Relaxed structures: C10H34N4Na2O22P4

In C10H34N4Na2O22P4, every Na atom was replaced by Li, K or Rb. Each began in the structure of C10H34N4Na2O22P4, and the atoms and the lattice relaxed within its symmetry.

C10H34N4Na2O22P4 (P-1), relaxed in r2SCAN+D3(BJ) (VASP) (doubtful):
{"group": "P-1", "cell": {"a": 6.485, "b": 6.576, "c": 15.348, "alpha": 83.52, "beta": 83.89, "gamma": 85.9}, "sites": [["C", "2i", 0.1326, 0.6698, 0.2151], ["C", "2i", 0.2314, 0.2451, 0.0295], ["C", "2i", 0.262, 0.9133, 0.0168], ["C", "2i", 0.2934, 0.9386, 0.1015], ["C", "2i", 0.3306, 0.7812, 0.1765], ["H", "2i", 0.02, 0.1867, 0.318], ["H", "2i", 0.0696, 0.4912, 0.8392], ["H", "2i", 0.1752, 0.2426, 0.5613], ["H", "2i", 0.1803, 0.3293, 0.4632], ["H", "2i", 0.1883, 0.1237, 0.9093], ["H", "2i", 0.2072, 0.4083, 0.0146], ["H", "2i", 0.2118, 0.7697, 0.8367], ["H", "2i", 0.2418, 0.6278, 0.6124], ["H", "2i", 0.2634, 0.7779, 0.9833], ["H", "2i", 0.297, 0.219, 0.1624], ["H", "2i", 0.355, 0.1674, 0.6648], ["H", "2i", 0.393, 0.6191, 0.8096], ["H", "2i", 0.3971, 0.8476, 0.2283], ["H", "2i", 0.4359, 0.8941, 0.6041], ["H", "2i", 0.4396, 0.1013, 0.317], ["H", "2i", 0.4434, 0.6635, 0.1525], ["H", "2i", 0.4795, 0.5826, 0.585], ["N", "2i", 0.2237, 0.1047, 0.9741], ["N", "2i", 0.2748, 0.1473, 0.1071], ["Na", "2i", 0.2104, 0.8476, 0.4468], ["O", "2i", 0.0027, 0.3461, 0.3216], ["O", "2i", 0.0496, 0.9759, 0.3182], ["O", "2i", 0.0603, 0.5836, 0.1437], ["O", "2i", 0.1422, 0.2098, 0.5043], ["O", "2i", 0.1561, 0.0191, 0.816], ["O", "2i", 0.233, 0.2687, 0.6812], ["O", "2i", 0.2649, 0.6256, 0.8498], ["O", "2i", 0.2767, 0.5394, 0.3773], ["O", "2i", 0.3581, 0.6733, 0.5703], ["O", "2i", 0.3675, 0.3201, 0.2495], ["O", "2i", 0.4945, 0.0083, 0.3656], ["P", "2i", 0.0603, 0.1419, 0.7403], ["P", "2i", 0.208, 0.4604, 0.2973]]}

C10H34N4Li2O22P4 (P-1), relaxed in r2SCAN+D3(BJ) (our DFT code) (doubtful):
{"group": "P-1", "cell": {"a": 6.287, "b": 6.625, "c": 15.498, "alpha": 81.7, "beta": 86.75, "gamma": 86.99}, "sites": [["C", "2i", 0.1234, 0.6458, 0.2166], ["C", "2i", 0.2302, 0.2357, 0.0377], ["C", "2i", 0.2637, 0.9107, 0.0217], ["C", "2i", 0.2905, 0.9236, 0.1075], ["C", "2i", 0.3275, 0.7589, 0.1814], ["H", "2i", 0.0147, 0.1624, 0.3212], ["H", "2i", 0.0843, 0.5135, 0.8393], ["H", "2i", 0.1288, 0.3583, 0.4693], ["H", "2i", 0.1449, 0.2887, 0.5675], ["H", "2i", 0.1967, 0.1342, 0.9146], ["H", "2i", 0.205, 0.3986, 0.0247], ["H", "2i", 0.2327, 0.793, 0.837], ["H", "2i", 0.2415, 0.6748, 0.5967], ["H", "2i", 0.2702, 0.7818, 0.9865], ["H", "2i", 0.2894, 0.1923, 0.1714], ["H", "2i", 0.36, 0.2076, 0.6618], ["H", "2i", 0.4001, 0.8186, 0.2339], ["H", "2i", 0.4032, 0.6444, 0.8056], ["H", "2i", 0.4236, 0.0658, 0.3323], ["H", "2i", 0.4399, 0.6451, 0.1582], ["H", "2i", 0.4481, 0.9561, 0.5862], ["H", "2i", 0.478, 0.6223, 0.5721], ["Li", "2i", 0.2225, 0.7811, 0.4327], ["N", "2i", 0.2266, 0.1052, 0.9804], ["N", "2i", 0.2697, 0.1283, 0.1151], ["O", "2i", 0.0054, 0.6838, 0.6734], ["O", "2i", 0.0466, 0.566, 0.145], ["O", "2i", 0.0536, 0.9469, 0.3159], ["O", "2i", 0.0782, 0.2568, 0.5167], ["O", "2i", 0.1754, 0.0448, 0.8173], ["O", "2i", 0.2415, 0.3002, 0.6819], ["O", "2i", 0.277, 0.5231, 0.3792], ["O", "2i", 0.2854, 0.6495, 0.8494], ["O", "2i", 0.3561, 0.712, 0.5531], ["O", "2i", 0.3657, 0.2965, 0.2597], ["O", "2i", 0.4749, 0.9615, 0.3792], ["P", "2i", 0.0686, 0.1678, 0.7412], ["P", "2i", 0.2042, 0.4361, 0.3016]]}

C10H34N4Li2O22P4 (P-1), relaxed in HSE06+D3 (VASP):
{"group": "P-1", "cell": {"a": 6.311, "b": 6.61, "c": 15.501, "alpha": 82.05, "beta": 86.54, "gamma": 86.87}, "sites": [["C", "2i", 0.1193, 0.6422, 0.2169], ["C", "2i", 0.2331, 0.2304, 0.0382], ["C", "2i", 0.2629, 0.9053, 0.0223], ["C", "2i", 0.2878, 0.9187, 0.1079], ["C", "2i", 0.3223, 0.754, 0.1816], ["H", "2i", 0.0121, 0.1589, 0.3211], ["H", "2i", 0.0879, 0.5183, 0.839], ["H", "2i", 0.13, 0.3546, 0.4693], ["H", "2i", 0.1456, 0.2873, 0.568], ["H", "2i", 0.2007, 0.128, 0.9152], ["H", "2i", 0.2092, 0.3937, 0.0255], ["H", "2i", 0.2341, 0.7985, 0.8351], ["H", "2i", 0.2414, 0.6789, 0.5975], ["H", "2i", 0.2682, 0.7755, 0.9872], ["H", "2i", 0.2888, 0.1884, 0.1716], ["H", "2i", 0.3629, 0.2042, 0.6615], ["H", "2i", 0.3951, 0.8135, 0.2339], ["H", "2i", 0.4053, 0.6479, 0.8032], ["H", "2i", 0.4205, 0.0667, 0.3319], ["H", "2i", 0.4344, 0.6396, 0.1583], ["H", "2i", 0.453, 0.9562, 0.5859], ["H", "2i", 0.4777, 0.6222, 0.5727], ["Li", "2i", 0.2222, 0.7784, 0.4342], ["N", "2i", 0.229, 0.0996, 0.981], ["N", "2i", 0.2698, 0.1237, 0.1155], ["O", "2i", 0.0061, 0.6862, 0.6726], ["O", "2i", 0.0431, 0.5605, 0.1461], ["O", "2i", 0.0489, 0.9479, 0.3141], ["O", "2i", 0.0787, 0.2556, 0.5173], ["O", "2i", 0.177, 0.0488, 0.8177], ["O", "2i", 0.2442, 0.2968, 0.6819], ["O", "2i", 0.2736, 0.5209, 0.379], ["O", "2i", 0.2861, 0.6542, 0.8464], ["O", "2i", 0.357, 0.7129, 0.554], ["O", "2i", 0.3612, 0.2951, 0.2597], ["O", "2i", 0.4715, 0.9624, 0.3786], ["P", "2i", 0.0718, 0.1695, 0.7418], ["P", "2i", 0.2002, 0.4342, 0.3018]]}

C10H34N4Rb2O22P4 (P-1), relaxed in rVV10 (our DFT code):
{"group": "P-1", "cell": {"a": 6.745, "b": 7.004, "c": 15.76, "alpha": 80.79, "beta": 83.8, "gamma": 85.21}, "sites": [["C", "2i", 0.0658, 0.7057, 0.911], ["C", "2i", 0.0922, 0.7407, 0.9922], ["C", "2i", 0.2205, 0.6722, 0.8384], ["C", "2i", 0.2338, 0.2319, 0.0201], ["C", "2i", 0.3262, 0.859, 0.7952], ["H", "2i", 0.1007, 0.4519, 0.2942], ["H", "2i", 0.1112, 0.1778, 0.9056], ["H", "2i", 0.1372, 0.578, 0.3613], ["H", "2i", 0.1564, 0.6095, 0.7889], ["H", "2i", 0.1596, 0.3289, 0.6804], ["H", "2i", 0.1959, 0.0377, 0.3097], ["H", "2i", 0.2126, 0.3007, 0.1473], ["H", "2i", 0.2261, 0.7442, 0.0241], ["H", "2i", 0.2424, 0.8047, 0.165], ["H", "2i", 0.307, 0.1978, 0.5607], ["H", "2i", 0.3377, 0.5672, 0.8643], ["H", "2i", 0.3669, 0.22, 0.4595], ["H", "2i", 0.3836, 0.618, 0.1818], ["H", "2i", 0.3937, 0.2077, 0.006], ["H", "2i", 0.4129, 0.7512, 0.3511], ["H", "2i", 0.4439, 0.5218, 0.3741], ["H", "2i", 0.4773, 0.0552, 0.8412], ["N", "2i", 0.0947, 0.2207, 0.9668], ["N", "2i", 0.1393, 0.2781, 0.0944], ["O", "2i", 0.0062, 0.1198, 0.8202], ["O", "2i", 0.0227, 0.9409, 0.6872], ["O", "2i", 0.0264, 0.5152, 0.3411], ["O", "2i", 0.2591, 0.2108, 0.69], ["O", "2i", 0.2603, 0.1817, 0.5057], ["O", "2i", 0.3242, 0.3659, 0.2276], ["O", "2i", 0.3509, 0.0224, 0.3129], ["O", "2i", 0.3622, 0.638, 0.3901], ["O", "2i", 0.3814, 0.7518, 0.15], ["O", "2i", 0.4082, 0.9332, 0.8629], ["O", "2i", 0.4629, 0.7097, 0.6423], ["P", "2i", 0.1335, 0.0384, 0.7465], ["P", "2i", 0.4617, 0.2178, 0.2814], ["Rb", "2i", 0.1544, 0.777, 0.5342]]}

C10H34N4Rb2O22P4 (P-1), relaxed in HSE06+D3 (VASP):
{"group": "P-1", "cell": {"a": 6.686, "b": 6.945, "c": 15.747, "alpha": 81.67, "beta": 83.93, "gamma": 84.8}, "sites": [["C", "2i", 0.0701, 0.7105, 0.9091], ["C", "2i", 0.0967, 0.7432, 0.9902], ["C", "2i", 0.2254, 0.6778, 0.8367], ["C", "2i", 0.2289, 0.2305, 0.0215], ["C", "2i", 0.3289, 0.8639, 0.7948], ["H", "2i", 0.1023, 0.4544, 0.2936], ["H", "2i", 0.1065, 0.1802, 0.9069], ["H", "2i", 0.1395, 0.5804, 0.3609], ["H", "2i", 0.1542, 0.326, 0.6806], ["H", "2i", 0.1625, 0.6135, 0.7873], ["H", "2i", 0.1928, 0.0383, 0.307], ["H", "2i", 0.2092, 0.2964, 0.1483], ["H", "2i", 0.2312, 0.7461, 0.0218], ["H", "2i", 0.238, 0.8011, 0.1666], ["H", "2i", 0.3153, 0.1993, 0.5574], ["H", "2i", 0.3437, 0.5733, 0.8622], ["H", "2i", 0.3671, 0.2182, 0.4568], ["H", "2i", 0.3809, 0.615, 0.1837], ["H", "2i", 0.3895, 0.207, 0.0072], ["H", "2i", 0.4099, 0.7523, 0.35], ["H", "2i", 0.443, 0.523, 0.3725], ["H", "2i", 0.4796, 0.0599, 0.8408], ["N", "2i", 0.0901, 0.2201, 0.9685], ["N", "2i", 0.1353, 0.2743, 0.0958], ["O", "2i", 0.011, 0.1251, 0.8206], ["O", "2i", 0.0208, 0.9416, 0.6914], ["O", "2i", 0.0291, 0.5197, 0.34], ["O", "2i", 0.2542, 0.2086, 0.691], ["O", "2i", 0.2651, 0.1816, 0.5039], ["O", "2i", 0.3233, 0.3616, 0.2275], ["O", "2i", 0.3483, 0.0249, 0.3108], ["O", "2i", 0.3627, 0.6402, 0.3887], ["O", "2i", 0.3782, 0.7484, 0.154], ["O", "2i", 0.4105, 0.9396, 0.8614], ["O", "2i", 0.4675, 0.7105, 0.6444], ["P", "2i", 0.1349, 0.0409, 0.7478], ["P", "2i", 0.459, 0.215, 0.2804], ["Rb", "2i", 0.1534, 0.7742, 0.5371]]}
